Pd3Cu2Ge (Cmmm)

This crystal was modelled from Ni3Cu2Ge (Cmmm) by replacing Ni by Pd.

Method
The DFT code relaxed the cell in PBEsol, with the DFT code's soft PAW datasets, plane waves to 420 eV, Gaussian smearing of 0.1 eV. A copy was also relaxed with the machine-learned potential MACE-MPA-0.

Computing times, on virtual CPUs of a shared Intel Xeon server
Method | k-points | One run
PBEsol | 11×11×11 | 2.2 min on 1 CPU
r2SCAN | 11×11×11 | 98 s on 1 CPU
MACE-MPA-0 | n/a | under 1 s on 1 CPU
One run is the wall time to compute the 6-atom cell from scratch, at fixed geometry with those k-points, plus any analysis of its bands, orbitals and charges, which differs between methods.

The density of states is a broadened average over interpolated bands, and can be 20% or more from the value at the Fermi level itself.

Structure
The crystal is orthorhombic, Cmmm (No. 65), with a = 3.997 Å, b = 11.710 Å, c = 3.445 Å. Its sites are Pd 2a (0, 0, 0), 4i (0, 0.3371, 0); Cu 4j (0, 0.1735, 1/2); Ge 2c (0, 1/2, 1/2).

Stability
At 0 K, PBEsol finds no imaginary vibration at the zone centre.

Properties
Formation energy (eV/atom): PBEsol gives −0.311, MACE-MPA-0 gives −0.294
Volume per atom (Å³): PBEsol gives 13.44, MACE-MPA-0 gives 14.10
Bulk modulus (GPa): PBEsol gives 182, MACE-MPA-0 gives 148
Density of states at E_F (states/eV per atom): PBEsol gives 0.28
Shear modulus (GPa): PBEsol gives 59, MACE-MPA-0 gives 46
Debye temperature from elasticity (K): PBEsol gives 332, MACE-MPA-0 gives 296
Highest phonon at Γ (cm⁻¹): PBEsol gives 227, MACE-MPA-0 gives 203

It has no band gap in PBEsol.